Relaxed structures from a DFT study of Na on Hf's site in HfO2 (Pca21)

They can include metastable forms and reference structures, such as a clean host or a free molecule. Learned potentials proposed many of the starting structures, and made any amorphous part.

A periodic cell (Hf63NaO128, charge -2, atomic moments summing to 0.8 μB), relaxed in r2SCAN:
192
Lattice="0 10.0601 10.1175 0 10.0601 -10.1175 -10.4923 10.0601 0" pbc="T T T"
O -6.455 15.269 -8.858
O -1.344 10.181 -8.793
O -3.851 14.926 -8.843
O -9.036 19.836 -8.764
O -1.931 12.944 -8.3
O -7.14 17.916 -8.298
Hf -0.173 8.937 -7.629
Hf -2.769 11.21 -7.627
Hf -5.421 13.913 -7.588
Hf -8.052 16.273 -7.587
O -1.402 10.276 -6.3
O -4.052 14.91 -6.323
O -6.671 15.27 -6.326
O -9.292 19.918 -6.28
O -0.713 7.899 -5.779
O -3.323 12.235 -5.774
O -5.95 12.911 -5.797
O -8.569 17.262 -5.768
O -3.341 17.274 -5.784
O -5.96 17.951 -5.766
O -0.704 12.957 -5.703
O -8.526 22.253 -5.645
Hf -2.441 8.895 -5.066
Hf -5.064 11.235 -5.063
Hf -7.695 13.903 -5.055
Hf -10.323 16.29 -5.077
Hf -5.084 16.27 -5.053
Hf -7.71 18.96 -5.058
Hf -10.314 21.309 -5.054
Hf -2.462 13.917 -5.045
O -1.21 5.23 -3.818
O -3.827 9.878 -3.805
O -6.444 10.233 -3.813
O -1.209 10.254 -3.788
O -9.068 14.92 -3.804
O -3.835 14.918 -3.791
O -6.458 15.288 -3.797
O -1.208 15.278 -3.786
O -9.085 19.929 -3.775
O -3.838 19.924 -3.802
O -6.461 20.314 -3.793
O -9.076 24.971 -3.778
O -4.539 12.237 -3.252
O -7.137 12.903 -3.29
O -9.802 17.268 -3.254
O -1.912 17.925 -3.293
O -1.926 7.896 -3.247
O -1.936 12.93 -3.223
O -4.555 17.271 -3.249
O -7.18 17.954 -3.24
O -9.808 22.288 -3.204
O -7.169 22.997 -3.212
Hf -0.165 3.877 -2.597
Hf -2.808 6.22 -2.525
Hf -5.429 8.902 -2.529
Hf -0.176 8.895 -2.53
Hf -8.086 11.234 -2.495
Hf -2.798 11.237 -2.53
Hf -5.432 13.914 -2.528
Hf -0.183 13.925 -2.518
Hf -8.053 16.273 -2.526
Hf -2.798 16.283 -2.521
Hf -5.43 18.952 -2.524
Hf -8.054 21.304 -2.528
O -1.533 20.176 -1.362
O -1.441 5.259 -1.267
O -4.029 9.871 -1.274
O -6.616 10.299 -1.268
O -1.419 10.256 -1.268
O -9.349 14.921 -1.274
O -4.052 14.907 -1.266
O -6.691 15.273 -1.271
O -1.433 15.275 -1.262
O -9.298 19.937 -1.265
O -4.1 19.978 -1.276
O -6.694 20.304 -1.266
O -9.297 24.954 -1.255
O -8.537 12.339 -0.852
O -0.788 2.886 -0.825
O -3.345 7.217 -0.72
O -5.97 7.9 -0.739
O -0.713 7.903 -0.716
O -3.328 12.227 -0.716
O -5.921 12.942 -0.706
O -0.711 12.921 -0.709
O -8.592 17.267 -0.725
O -3.348 17.276 -0.73
O -5.967 17.945 -0.719
O -0.697 17.925 -0.712
O -8.57 22.291 -0.704
O -3.271 22.318 -0.728
O -5.933 22.981 -0.719
O -8.553 27.273 -0.664
Hf -2.49 3.912 0.026
Hf -5.104 6.237 0.007
Hf -7.741 8.931 -0.008
Hf -2.459 8.896 -0.003
Hf -5.082 11.231 -0.002
Hf -7.717 13.897 0.006
Hf -2.459 13.916 0.003
Hf -10.345 16.27 0.002
Hf -5.08 16.264 0.003
Hf -7.712 18.943 -0.003
Hf -2.44 18.965 0.019
Hf -10.328 21.298 -0.003
Hf -5.091 21.291 0.009
Hf -7.699 23.984 0
Hf -10.321 26.328 0.027
Na -10.316 11.197 0.07
O -9.089 19.93 1.249
O -3.893 19.913 1.247
O -1.227 5.228 1.254
O -3.834 9.875 1.259
O -6.456 10.24 1.252
O -1.215 10.249 1.253
O -9.094 14.9 1.263
O -3.836 14.9 1.262
O -1.207 15.246 1.262
O -6.453 15.294 1.275
O -6.474 20.313 1.252
O -9.072 24.942 1.273
O -4.539 7.217 1.807
O -1.924 7.889 1.803
O -4.546 12.233 1.82
O -7.158 12.902 1.796
O -1.927 12.909 1.812
O -9.791 17.264 1.806
O -4.551 17.258 1.814
O -7.176 17.95 1.809
O -1.901 17.882 1.795
O -9.797 22.286 1.807
O -4.53 22.301 1.791
O -7.158 22.97 1.796
O -9.804 27.297 1.84
O -9.758 12.25 2.111
Hf -2.802 6.215 2.545
Hf -5.443 8.891 2.53
Hf -0.179 8.887 2.519
Hf -8.094 11.22 2.536
Hf -2.808 11.232 2.531
Hf -5.439 13.913 2.529
Hf -0.174 13.912 2.535
Hf -8.052 16.256 2.534
Hf -2.799 16.26 2.531
Hf -5.426 18.947 2.523
Hf -8.047 21.293 2.516
Hf -0.185 3.841 2.567
O -1.433 5.235 3.807
O -4.045 9.876 3.788
O -6.663 10.245 3.795
O -1.417 10.244 3.774
O -9.285 14.91 3.813
O -4.049 14.896 3.8
O -6.669 15.28 3.795
O -1.428 15.276 3.787
O -9.284 19.933 3.76
O -4.028 19.931 3.777
O -6.662 20.31 3.779
O -9.302 24.967 3.796
O -0.706 7.887 4.32
O -3.33 12.229 4.346
O -5.949 12.925 4.345
O -0.721 12.922 4.336
O -8.579 17.271 4.341
O -3.331 17.263 4.342
O -5.952 17.949 4.333
O -8.578 22.306 4.295
Hf -10.318 21.287 5.035
Hf -2.442 8.885 5.063
Hf -5.084 11.233 5.056
Hf -7.7 13.919 5.082
Hf -2.463 13.919 5.056
Hf -10.323 16.279 5.084
Hf -5.08 16.27 5.06
Hf -7.7 18.958 5.063
O -1.208 10.264 6.291
O -3.828 14.91 6.328
O -6.448 15.28 6.324
O -9.095 19.964 6.264
O -9.781 22.332 6.792
O -4.551 12.238 6.859
O -1.917 12.921 6.875
O -9.791 17.275 6.885
O -4.549 17.274 6.865
O -7.17 17.947 6.862
Hf -0.165 8.931 7.639
Hf -2.791 11.21 7.58
Hf -5.416 13.919 7.591
Hf -8.057 16.285 7.615
O -6.667 15.276 8.849
O -9.134 19.786 8.758
O -4.059 14.924 8.864

A periodic cell (Hf31NaO64, charge -1), relaxed in HSE06:
96
Lattice="10.4923 0 0 5.2462 -10.0601 0 5.2462 0 -10.1175" pbc="T T T"
Hf 13.291 -6.101 -10.09
Hf 10.644 -3.842 -10.105
Hf 15.884 -3.814 -10.085
Hf 13.277 -1.137 -10.104
Na 10.597 -9.091 -9.981
Hf 18.4 -6.142 -10.013
O 14.508 -9.872 -8.882
O 9.241 -4.827 -8.854
O 11.826 -0.198 -8.88
O 19.62 -9.967 -8.767
O 11.873 -5.222 -8.842
O 17.106 -5.206 -8.81
O 14.507 -4.856 -8.838
O 6.695 -0.294 -8.758
O 16.463 -7.861 -8.35
O 8.609 -7.211 -8.367
O 13.811 -7.218 -8.354
O 5.934 -2.882 -8.265
O 11.193 -2.873 -8.31
O 8.595 -2.186 -8.302
O 13.83 -2.247 -8.315
O 11.216 -7.898 -7.978
Hf 12.892 -8.902 -7.579
Hf 18.211 -8.925 -7.636
Hf 10.316 -6.223 -7.55
Hf 15.541 -6.222 -7.564
Hf 12.928 -3.857 -7.555
Hf 7.701 -3.826 -7.555
Hf 10.301 -1.175 -7.611
Hf 5.071 -1.135 -7.606
O 14.348 -9.885 -6.351
O 11.737 -0.21 -6.372
O 9.101 -9.845 -6.289
O 6.436 -5.214 -6.314
O 11.698 -5.232 -6.277
O 14.313 -4.854 -6.309
O 9.062 -4.845 -6.3
O 6.459 -0.203 -6.276
O 7.171 -7.883 -5.853
O 15.023 -7.196 -5.789
O 7.17 -2.854 -5.759
O 12.403 -2.87 -5.76
O 4.53 -2.163 -5.783
O 9.795 -2.175 -5.781
O 9.787 -7.168 -5.705
O 12.476 -7.945 -5.622
Hf 15.919 -8.904 -5.126
Hf 5.408 -3.831 -5.072
Hf 8.049 -1.15 -5.055
Hf 13.297 -1.18 -5.073
Hf 10.673 -8.877 -5.047
Hf 8.026 -6.229 -5.048
Hf 13.284 -6.21 -5.003
Hf 10.653 -3.849 -5.019
O 11.88 -0.186 -3.868
O 9.258 -9.875 -3.783
O 14.537 -9.843 -3.833
O 6.668 -5.181 -3.804
O 9.273 -4.842 -3.774
O 14.527 -4.799 -3.785
O 6.649 -0.196 -3.777
O 11.909 -5.224 -3.746
O 6.016 -7.865 -3.408
O 5.949 -2.833 -3.264
O 8.6 -2.161 -3.282
O 11.185 -7.887 -3.202
O 8.562 -7.207 -3.236
O 13.896 -7.186 -3.18
O 11.207 -2.874 -3.201
O 3.311 -2.173 -3.245
Hf 7.65 -8.957 -2.584
Hf 5.197 -6.175 -2.621
Hf 12.962 -8.891 -2.541
Hf 10.29 -6.207 -2.522
Hf 12.947 -3.865 -2.482
Hf 7.703 -3.799 -2.525
Hf 5.067 -1.161 -2.522
Hf 10.321 -1.126 -2.493
O 14.215 -9.987 -1.358
O 1.35 -0.299 -1.365
O 9.064 -9.808 -1.253
O 6.477 -5.085 -1.298
O 6.398 -0.141 -1.264
O 11.65 -5.226 -1.22
O 3.845 -5.074 -1.242
O 9.075 -4.796 -1.246
O 6.879 -7.644 -0.878
O 5.462 -7.295 -0.867
O 4.497 -2.2 -0.761
O 12.501 -7.87 -0.706
O 9.686 -7.206 -0.725
O 7.142 -2.807 -0.727
O 9.808 -2.153 -0.702
O 1.956 -2.941 -0.646
Hf 10.633 -8.885 -0.005
Hf 2.739 -1.133 -0.004

A periodic cell (Hf31NaO64, charge -3), relaxed in HSE06:
96
Lattice="10.4923 0 0 5.2462 -10.0601 0 5.2462 0 -10.1175" pbc="T T T"
Na 10.634 -8.856 -10.062
Hf 15.914 -3.87 -10.097
Hf 13.3 -1.151 -10.103
O 14.5 -9.873 -8.867
O 11.891 -5.227 -8.855
O 9.267 -4.835 -8.855
O 11.84 -0.218 -8.874
O 19.647 -9.94 -8.797
O 17.135 -5.234 -8.84
O 14.522 -4.852 -8.844
O 6.686 -0.281 -8.766
O 16.444 -7.913 -8.295
O 8.567 -7.187 -8.287
O 13.832 -7.22 -8.326
O 5.938 -2.881 -8.285
O 11.199 -2.875 -8.292
O 8.591 -2.2 -8.296
O 13.831 -2.232 -8.305
O 11.235 -7.873 -8.022
Hf 12.894 -8.901 -7.591
Hf 18.214 -8.921 -7.631
Hf 10.316 -6.223 -7.567
Hf 15.57 -6.217 -7.601
Hf 7.689 -3.862 -7.59
Hf 12.945 -3.875 -7.584
Hf 10.301 -1.176 -7.612
Hf 5.075 -1.128 -7.626
O 11.73 -0.207 -6.362
O 9.1 -9.85 -6.299
O 14.343 -9.885 -6.339
O 6.448 -5.223 -6.317
O 11.708 -5.226 -6.304
O 9.071 -4.833 -6.307
O 14.332 -4.847 -6.322
O 6.456 -0.204 -6.278
O 7.184 -7.895 -5.796
O 15.043 -7.199 -5.796
O 7.172 -2.861 -5.773
O 12.423 -2.87 -5.759
O 4.545 -2.168 -5.775
O 9.802 -2.17 -5.781
O 12.47 -7.941 -5.658
O 9.807 -7.167 -5.716
Hf 15.929 -8.899 -5.093
Hf 8.052 -1.169 -5.051
Hf 13.303 -1.166 -5.055
Hf 10.674 -8.876 -5.043
Hf 8.038 -6.217 -5.04
Hf 13.301 -6.212 -5.039
Hf 5.42 -3.851 -5.05
Hf 10.665 -3.849 -5.039
O 9.293 -9.885 -3.79
O 14.543 -9.859 -3.821
O 6.695 -5.178 -3.799
O 11.912 -5.217 -3.785
O 9.299 -4.842 -3.782
O 14.539 -4.848 -3.79
O 6.675 -0.192 -3.77
O 11.892 -0.17 -3.85
O 5.955 -7.863 -3.319
O 8.593 -7.207 -3.264
O 13.81 -7.196 -3.254
O 8.585 -2.19 -3.285
O 11.184 -7.902 -3.213
O 11.189 -2.855 -3.235
O 5.944 -2.841 -3.248
O 3.322 -2.166 -3.244
Hf 7.651 -8.881 -2.49
Hf 12.963 -8.893 -2.506
Hf 5.067 -6.239 -2.471
Hf 10.32 -6.212 -2.518
Hf 7.702 -3.84 -2.518
Hf 12.937 -3.841 -2.511
Hf 5.074 -1.153 -2.511
Hf 10.335 -1.131 -2.482
O 14.224 -10.011 -1.358
O 1.347 -0.323 -1.353
O 9.107 -9.822 -1.261
O 6.445 -5.166 -1.269
O 11.715 -5.227 -1.266
O 9.07 -4.845 -1.264
O 3.836 -4.74 -1.264
O 6.424 -0.174 -1.259
O 7.227 -7.795 -0.847
O 4.464 -7.083 -0.791
O 12.411 -7.913 -0.695
O 9.832 -7.159 -0.694
O 1.926 -2.898 -0.671
O 7.149 -2.841 -0.722
O 9.793 -2.204 -0.71
O 4.534 -2.132 -0.704
Hf 10.645 -8.884 -0.004
Hf 8.017 -6.228 -0.009
Hf 13.333 -6.221 -0.013
Hf 5.395 -3.837 -0.001
Hf 2.739 -1.129 -0.009

A periodic cell (Hf31NaO64, charge -2, net moment 1 μB), relaxed in HSE06:
96
Lattice="10.4923 0 0 5.2462 -10.0601 0 5.2462 0 -10.1175" pbc="T T T"
Hf 13.274 -6.239 -10.108
Hf 18.478 -6.147 -10.088
Hf 10.644 -3.836 -10.111
Hf 15.886 -3.847 -10.083
Hf 13.301 -1.152 -10.111
Na 10.68 -8.93 -10.044
O 14.513 -9.871 -8.876
O 9.27 -4.845 -8.869
O 11.847 -0.216 -8.879
O 19.646 -9.942 -8.802
O 11.898 -5.233 -8.849
O 17.131 -5.22 -8.824
O 14.531 -4.865 -8.836
O 6.698 -0.293 -8.763
O 16.454 -7.898 -8.312
O 8.569 -7.178 -8.298
O 13.836 -7.229 -8.312
O 5.936 -2.879 -8.276
O 11.199 -2.877 -8.299
O 8.6 -2.201 -8.298
O 13.839 -2.241 -8.328
O 11.233 -7.876 -8.018
Hf 12.895 -8.908 -7.583
Hf 18.218 -8.912 -7.636
Hf 10.317 -6.221 -7.559
Hf 15.561 -6.224 -7.575
Hf 12.946 -3.872 -7.583
Hf 7.692 -3.842 -7.574
Hf 10.31 -1.176 -7.612
Hf 5.073 -1.126 -7.625
O 11.737 -0.204 -6.364
O 14.354 -9.879 -6.345
O 9.102 -9.841 -6.303
O 6.449 -5.215 -6.311
O 11.71 -5.232 -6.291
O 9.075 -4.829 -6.311
O 14.323 -4.847 -6.321
O 6.459 -0.204 -6.281
O 7.179 -7.886 -5.804
O 15.041 -7.188 -5.765
O 7.173 -2.855 -5.771
O 12.418 -2.864 -5.764
O 4.537 -2.159 -5.786
O 9.803 -2.167 -5.78
O 9.805 -7.166 -5.715
O 12.477 -7.944 -5.638
Hf 15.935 -8.897 -5.097
Hf 5.416 -3.826 -5.075
Hf 8.056 -1.162 -5.06
Hf 13.296 -1.161 -5.059
Hf 10.672 -8.879 -5.045
Hf 8.046 -6.218 -5.046
Hf 13.284 -6.205 -5.036
Hf 10.666 -3.843 -5.035
O 9.287 -9.884 -3.793
O 14.53 -9.848 -3.828
O 6.676 -5.191 -3.794
O 11.911 -5.217 -3.765
O 9.287 -4.835 -3.784
O 14.531 -4.823 -3.814
O 6.66 -0.209 -3.78
O 11.883 -0.165 -3.849
O 5.955 -7.857 -3.312
O 8.589 -7.206 -3.262
O 5.938 -2.853 -3.253
O 8.58 -2.188 -3.285
O 11.188 -7.9 -3.207
O 13.834 -7.178 -3.193
O 11.188 -2.854 -3.229
O 3.317 -2.168 -3.247
Hf 5.101 -6.164 -2.609
Hf 7.656 -8.883 -2.485
Hf 12.956 -8.91 -2.539
Hf 10.307 -6.212 -2.52
Hf 7.7 -3.826 -2.519
Hf 12.926 -3.829 -2.498
Hf 5.07 -1.158 -2.519
Hf 10.332 -1.126 -2.493
O 14.236 -9.991 -1.361
O 1.355 -0.341 -1.358
O 9.116 -9.829 -1.264
O 6.392 -5.217 -1.254
O 9.042 -4.856 -1.26
O 3.82 -4.825 -1.271
O 6.434 -0.16 -1.267
O 11.68 -5.214 -1.244
O 7.231 -7.814 -0.822
O 4.5 -7.157 -0.785
O 12.509 -7.887 -0.705
O 9.853 -7.17 -0.693
O 1.932 -2.912 -0.656
O 7.146 -2.854 -0.731
O 4.529 -2.157 -0.725
O 9.79 -2.196 -0.723
Hf 10.653 -8.895 -0.001
Hf 2.752 -1.136 -0.01

A periodic cell (Hf31NaO64, charge +1), relaxed in HSE06:
96
Lattice="10.4923 0 0 5.2462 -10.0601 0 5.2462 0 -10.1175" pbc="T T T"
Na 10.517 -9.175 -10.066
Hf 10.64 -3.858 -10.111
Hf 15.886 -3.797 -10.094
Hf 13.271 -1.156 -10.112
Hf 13.363 -6.07 -10.046
Hf 18.359 -6.147 -10.004
O 14.54 -9.88 -8.889
O 11.836 -0.195 -8.885
O 19.614 -9.972 -8.776
O 11.849 -5.27 -8.815
O 17.09 -5.192 -8.797
O 14.507 -4.859 -8.828
O 9.205 -4.796 -8.845
O 6.691 -0.218 -8.805
O 16.504 -7.83 -8.373
O 8.711 -7.243 -8.423
O 13.813 -7.244 -8.352
O 5.936 -2.85 -8.282
O 11.178 -2.893 -8.325
O 13.824 -2.249 -8.325
O 8.577 -2.146 -8.287
O 11.185 -7.962 -7.656
Hf 13.001 -8.986 -7.603
Hf 18.211 -8.923 -7.639
Hf 7.676 -3.793 -7.563
Hf 12.915 -3.842 -7.552
Hf 10.329 -1.191 -7.611
Hf 5.07 -1.124 -7.616
Hf 15.552 -6.227 -7.537
Hf 10.249 -6.105 -7.498
O 11.743 -0.194 -6.38
O 14.371 -9.878 -6.347
O 9.108 -9.833 -6.303
O 6.427 -5.207 -6.309
O 11.679 -5.198 -6.255
O 9.052 -4.829 -6.307
O 14.298 -4.848 -6.313
O 6.503 -0.229 -6.299
O 7.153 -7.871 -5.839
O 12.417 -7.877 -5.805
O 15.005 -7.197 -5.763
O 12.392 -2.854 -5.774
O 4.53 -2.151 -5.801
O 9.795 -2.167 -5.78
O 9.751 -7.131 -5.675
O 7.168 -2.867 -5.747
Hf 10.657 -8.88 -5.11
Hf 15.924 -8.902 -5.105
Hf 5.405 -3.81 -5.081
Hf 8.047 -1.166 -5.054
Hf 13.295 -1.179 -5.09
Hf 8.009 -6.221 -5.03
Hf 13.265 -6.159 -5.023
Hf 10.647 -3.819 -4.985
O 11.877 -0.191 -3.884
O 9.26 -9.866 -3.808
O 14.521 -9.849 -3.839
O 6.634 -5.185 -3.799
O 9.259 -4.844 -3.77
O 14.512 -4.793 -3.796
O 6.634 -0.183 -3.808
O 11.909 -5.208 -3.739
O 5.987 -7.891 -3.311
O 11.196 -7.869 -3.278
O 5.949 -2.845 -3.258
O 3.31 -2.167 -3.261
O 8.596 -2.175 -3.276
O 8.529 -7.195 -3.199
O 13.879 -7.2 -3.231
O 11.212 -2.866 -3.187
Hf 5.143 -6.155 -2.687
Hf 7.696 -8.993 -2.627
Hf 12.943 -8.904 -2.557
Hf 10.292 -6.213 -2.531
Hf 7.706 -3.806 -2.531
Hf 12.941 -3.849 -2.476
Hf 5.065 -1.17 -2.54
Hf 10.318 -1.118 -2.499
O 14.214 -9.971 -1.362
O 1.363 -0.289 -1.382
O 9.078 -9.815 -1.263
O 6.468 -5.196 -1.277
O 6.407 -0.164 -1.277
O 3.862 -5.153 -1.236
O 11.648 -5.218 -1.221
O 9.085 -4.779 -1.239
O 4.491 -2.23 -0.78
O 12.49 -7.868 -0.735
O 6.913 -7.763 -0.726
O 5.695 -7.228 -0.723
O 9.697 -7.204 -0.727
O 7.14 -2.868 -0.721
O 9.809 -2.133 -0.704
O 1.96 -2.942 -0.642
Hf 10.658 -8.886 -0.018
Hf 2.752 -1.138 -0.016

A periodic cell (Hf31NaO64, net moment 1 μB), relaxed in HSE06:
96
Lattice="10.4923 0 0 5.2462 -10.0601 0 5.2462 0 -10.1175" pbc="T T T"
Na 10.575 -9.145 -10.06
Hf 13.298 -6.107 -10.102
Hf 10.648 -3.855 -10.116
Hf 15.88 -3.821 -10.091
Hf 13.284 -1.148 -10.101
Hf 18.393 -6.147 -10.01
O 14.545 -9.89 -8.882
O 11.841 -0.196 -8.883
O 19.633 -9.961 -8.767
O 11.842 -5.277 -8.826
O 17.094 -5.21 -8.805
O 14.492 -4.862 -8.832
O 9.212 -4.798 -8.84
O 6.702 -0.238 -8.785
O 16.485 -7.841 -8.369
O 13.79 -7.26 -8.387
O 8.685 -7.228 -8.392
O 5.931 -2.858 -8.277
O 11.188 -2.896 -8.315
O 8.581 -2.162 -8.28
O 13.826 -2.243 -8.305
O 11.181 -7.97 -7.676
Hf 13.001 -8.989 -7.596
Hf 18.212 -8.923 -7.64
Hf 15.528 -6.228 -7.56
Hf 12.922 -3.857 -7.559
Hf 7.67 -3.805 -7.561
Hf 10.33 -1.201 -7.608
Hf 5.071 -1.127 -7.602
Hf 10.254 -6.113 -7.498
O 11.741 -0.202 -6.376
O 14.362 -9.892 -6.343
O 9.104 -9.835 -6.289
O 6.414 -5.215 -6.31
O 11.681 -5.199 -6.259
O 14.299 -4.851 -6.302
O 9.045 -4.839 -6.303
O 6.493 -0.223 -6.281
O 7.158 -7.87 -5.866
O 12.406 -7.867 -5.814
O 14.984 -7.222 -5.804
O 7.172 -2.868 -5.75
O 12.404 -2.856 -5.768
O 4.536 -2.157 -5.785
O 9.802 -2.17 -5.776
O 9.757 -7.141 -5.675
Hf 10.651 -8.882 -5.088
Hf 15.933 -8.901 -5.114
Hf 5.408 -3.824 -5.06
Hf 13.298 -1.18 -5.072
Hf 8.006 -6.233 -5.025
Hf 13.29 -6.165 -5.003
Hf 10.658 -3.822 -4.986
Hf 8.049 -1.169 -5.043
O 11.884 -0.182 -3.868
O 9.261 -9.863 -3.787
O 14.536 -9.842 -3.834
O 6.654 -5.181 -3.79
O 9.269 -4.839 -3.772
O 14.526 -4.797 -3.776
O 6.649 -0.174 -3.796
O 11.92 -5.207 -3.741
O 6.022 -7.862 -3.401
O 11.217 -7.857 -3.285
O 5.957 -2.823 -3.264
O 8.604 -2.167 -3.278
O 8.556 -7.205 -3.219
O 13.893 -7.2 -3.23
O 11.217 -2.868 -3.19
O 3.316 -2.17 -3.249
Hf 7.656 -8.958 -2.576
Hf 5.193 -6.186 -2.609
Hf 12.962 -8.896 -2.547
Hf 10.296 -6.212 -2.537
Hf 12.955 -3.857 -2.47
Hf 7.705 -3.803 -2.52
Hf 5.067 -1.159 -2.527
Hf 10.32 -1.125 -2.496
O 14.215 -9.989 -1.36
O 1.362 -0.319 -1.372
O 6.487 -5.095 -1.294
O 6.403 -0.143 -1.275
O 9.072 -9.812 -1.25
O 11.653 -5.229 -1.223
O 3.846 -5.093 -1.232
O 9.085 -4.793 -1.244
O 6.875 -7.66 -0.849
O 5.464 -7.294 -0.842
O 4.496 -2.216 -0.767
O 12.498 -7.863 -0.726
O 9.694 -7.212 -0.743
O 7.143 -2.818 -0.713
O 9.812 -2.155 -0.7
O 1.96 -2.951 -0.633
Hf 10.649 -8.881 -0.016
Hf 2.751 -1.15 -0.016

A periodic cell (Hf31NaO64, charge -1), relaxed in DD-RSH-CAM:
96
Lattice="10.4923 0 0 5.2462 -10.0601 0 5.2462 0 -10.1175" pbc="T T T"
Hf 13.291 -6.113 -10.077
Hf 10.643 -3.843 -10.095
Hf 15.883 -3.811 -10.078
Hf 13.277 -1.141 -10.094
Na 10.604 -9.087 -9.968
Hf 18.393 -6.142 -10.009
O 14.517 -9.881 -8.878
O 9.245 -4.835 -8.852
O 11.833 -0.184 -8.878
O 19.625 -9.973 -8.762
O 11.888 -5.208 -8.839
O 17.115 -5.195 -8.807
O 14.516 -4.867 -8.838
O 6.705 -0.287 -8.75
O 16.47 -7.844 -8.366
O 8.61 -7.212 -8.376
O 13.824 -7.228 -8.362
O 5.941 -2.868 -8.279
O 11.201 -2.86 -8.322
O 13.842 -2.259 -8.331
O 8.602 -2.196 -8.314
O 11.232 -7.88 -7.986
Hf 12.891 -8.895 -7.568
Hf 18.212 -8.92 -7.633
Hf 15.543 -6.222 -7.554
Hf 10.301 -1.176 -7.605
Hf 5.072 -1.133 -7.601
Hf 10.313 -6.223 -7.549
Hf 12.929 -3.85 -7.548
Hf 7.699 -3.82 -7.547
O 11.724 -0.194 -6.369
O 9.088 -9.854 -6.283
O 14.341 -9.895 -6.342
O 6.423 -5.201 -6.307
O 11.683 -5.218 -6.275
O 9.044 -4.854 -6.296
O 14.3 -4.862 -6.308
O 6.45 -0.192 -6.27
O 7.16 -7.868 -5.866
O 15.017 -7.207 -5.797
O 12.392 -2.858 -5.771
O 7.159 -2.841 -5.771
O 4.519 -2.173 -5.797
O 9.784 -2.187 -5.794
O 9.778 -7.178 -5.723
O 12.47 -7.937 -5.626
Hf 15.921 -8.901 -5.11
Hf 5.405 -3.824 -5.066
Hf 13.295 -1.183 -5.066
Hf 10.67 -8.874 -5.043
Hf 8.028 -6.235 -5.041
Hf 13.285 -6.211 -4.999
Hf 10.649 -3.846 -5.012
Hf 8.048 -1.154 -5.047
O 11.896 -0.173 -3.863
O 9.266 -9.884 -3.775
O 14.545 -9.856 -3.827
O 6.673 -5.178 -3.797
O 9.282 -4.853 -3.769
O 14.541 -4.812 -3.785
O 6.656 -0.186 -3.773
O 11.918 -5.217 -3.744
O 6.031 -7.848 -3.417
O 5.957 -2.826 -3.275
O 3.319 -2.186 -3.259
O 8.606 -2.176 -3.292
O 11.191 -7.876 -3.215
O 8.573 -7.22 -3.25
O 13.906 -7.196 -3.192
O 11.213 -2.866 -3.212
Hf 7.654 -8.956 -2.578
Hf 5.199 -6.174 -2.614
Hf 12.958 -8.887 -2.532
Hf 10.289 -6.211 -2.515
Hf 12.947 -3.864 -2.481
Hf 7.7 -3.799 -2.514
Hf 5.066 -1.169 -2.513
Hf 10.32 -1.13 -2.484
O 14.198 -10 -1.358
O 1.348 -0.295 -1.361
O 6.462 -5.082 -1.29
O 6.387 -0.13 -1.265
O 9.061 -9.825 -1.249
O 11.639 -5.215 -1.217
O 3.827 -5.082 -1.241
O 9.062 -4.81 -1.239
O 6.898 -7.643 -0.889
O 5.49 -7.312 -0.869
O 4.49 -2.216 -0.771
O 12.496 -7.857 -0.719
O 9.686 -7.213 -0.736
O 1.944 -2.933 -0.658
O 7.131 -2.797 -0.739
O 9.796 -2.167 -0.716
Hf 10.629 -8.883 0.001
Hf 2.739 -1.14 0.001

A periodic cell (Hf31NaO64, charge -3), relaxed in DD-RSH-CAM:
96
Lattice="10.4923 0 0 5.2462 -10.0601 0 5.2462 0 -10.1175" pbc="T T T"
Na 10.631 -8.852 -10.054
Hf 15.887 -8.885 -10.114
Hf 15.912 -3.869 -10.089
Hf 10.639 -3.834 -10.112
Hf 13.294 -1.158 -10.096
O 14.505 -9.884 -8.865
O 11.9 -5.216 -8.854
O 9.276 -4.846 -8.854
O 11.846 -0.208 -8.872
O 19.646 -9.953 -8.79
O 17.142 -5.222 -8.837
O 14.532 -4.862 -8.84
O 6.692 -0.275 -8.758
O 16.452 -7.904 -8.305
O 8.576 -7.196 -8.293
O 13.841 -7.228 -8.336
O 5.948 -2.873 -8.295
O 11.207 -2.865 -8.301
O 8.598 -2.208 -8.306
O 13.842 -2.241 -8.315
O 11.247 -7.862 -8.029
Hf 12.898 -8.898 -7.581
Hf 18.213 -8.921 -7.623
Hf 10.319 -6.222 -7.56
Hf 15.572 -6.219 -7.592
Hf 7.692 -3.861 -7.583
Hf 12.948 -3.873 -7.579
Hf 10.302 -1.178 -7.606
Hf 5.078 -1.132 -7.617
O 11.722 -0.196 -6.359
O 9.093 -9.86 -6.296
O 14.337 -9.897 -6.335
O 6.44 -5.212 -6.315
O 11.701 -5.215 -6.302
O 14.324 -4.857 -6.321
O 9.063 -4.844 -6.304
O 6.448 -0.192 -6.275
O 7.176 -7.886 -5.804
O 15.035 -7.208 -5.803
O 7.164 -2.852 -5.782
O 12.414 -2.861 -5.768
O 4.536 -2.177 -5.782
O 9.793 -2.179 -5.79
O 12.461 -7.932 -5.665
O 9.799 -7.177 -5.726
Hf 15.927 -8.895 -5.085
Hf 10.674 -8.875 -5.035
Hf 8.038 -6.218 -5.034
Hf 13.301 -6.214 -5.032
Hf 5.419 -3.85 -5.044
Hf 10.663 -3.847 -5.034
Hf 8.05 -1.171 -5.044
Hf 13.301 -1.169 -5.05
O 9.303 -9.899 -3.789
O 14.553 -9.871 -3.819
O 6.705 -5.166 -3.799
O 11.92 -5.206 -3.784
O 9.308 -4.852 -3.781
O 14.546 -4.857 -3.789
O 6.681 -0.182 -3.768
O 11.901 -0.158 -3.848
O 5.964 -7.855 -3.324
O 8.603 -7.215 -3.272
O 13.819 -7.206 -3.262
O 5.952 -2.833 -3.257
O 3.331 -2.174 -3.252
O 8.592 -2.2 -3.294
O 11.192 -7.893 -3.22
O 11.2 -2.847 -3.244
Hf 7.656 -8.878 -2.483
Hf 12.963 -8.893 -2.502
Hf 5.068 -6.239 -2.467
Hf 10.322 -6.212 -2.513
Hf 7.703 -3.838 -2.512
Hf 12.94 -3.84 -2.504
Hf 5.077 -1.157 -2.504
Hf 10.336 -1.137 -2.476
O 14.212 -10.026 -1.359
O 1.344 -0.316 -1.353
O 9.101 -9.832 -1.259
O 6.435 -5.157 -1.269
O 11.706 -5.216 -1.265
O 9.064 -4.854 -1.264
O 3.828 -4.751 -1.261
O 6.415 -0.162 -1.259
O 7.221 -7.781 -0.856
O 4.449 -7.089 -0.8
O 12.402 -7.905 -0.704
O 9.823 -7.168 -0.704
O 1.916 -2.889 -0.681
O 7.138 -2.834 -0.733
O 9.785 -2.212 -0.718
O 4.525 -2.141 -0.715
Hf 8.019 -6.224 -0.002
Hf 13.329 -6.221 -0.004
Hf 2.737 -1.13 -0.002
